Computed properties of PbZnH4 (P4/mmm)

This crystal was built from PbCdF4 (P4/mmm; itself made from CdF2 by substitution) by replacing F by H, then replacing Cd by Zn.

Method
GPAW relaxed the cell in PBE, with GPAW's PBE PAW data sets, plane waves to 550 eV, Gaussian smearing of 0.1 eV. A copy was also relaxed with the machine-learned potential MACE-MPA-0 and AM05 (VASP).

Computing times, on virtual CPUs of a shared server
Method | k-points | One run
PBE (GPAW) | 10×10×7 | 46 s on 2 CPUs
AM05 (VASP) | 10×10×7 | not given
SCAN (VASP) | 10×10×7 | not given
MACE-MPA-0 | n/a | under 1 s on 1 CPU
One run is the wall time to compute the 6-atom cell from scratch, at fixed geometry with those k-points, plus any analysis of its bands, orbitals and charges, which differs between methods.

A machine-learned potential finds that this structure, once disturbed, distorts and gains at least 256 meV per atom. The density of states is a broadened average over interpolated bands, and can be 20% or more from the value at the Fermi level itself.

Properties
Property | PBE | MACE-MPA-0 | AM05
Formation energy (eV/atom) | 0.532 | 0.463 | 0.522
Volume per atom (Å³) | 11.17 | 11.10 | 10.50
Density of states at E_F (states/eV per atom) | 0.16 | n/a | 0.16
Highest phonon at Γ (cm⁻¹) | n/a | 816 | n/a

It has no band gap in PBE, and the states at the Fermi level are mainly H s and Zn s.

Stability
At 0 K, local-orbital PBEsol in the program SIESTA finds it unstable, with imaginary vibration at the zone centre (down to 505i cm⁻¹). In PBE it is unstable against its elements.

Structure
data_PbZnH4
_symmetry_space_group_name_H-M 'P4/mmm'
_symmetry_Int_Tables_number 123
_cell_length_a 3.542
_cell_length_b 3.542
_cell_length_c 5.342
_cell_angle_alpha 90
_cell_angle_beta 90
_cell_angle_gamma 90
loop_
_atom_site_label
_atom_site_fract_x
_atom_site_fract_y
_atom_site_fract_z
H1 0 0.5 0.2078
Zn1 0 0 0
Pb1 0.5 0.5 0.5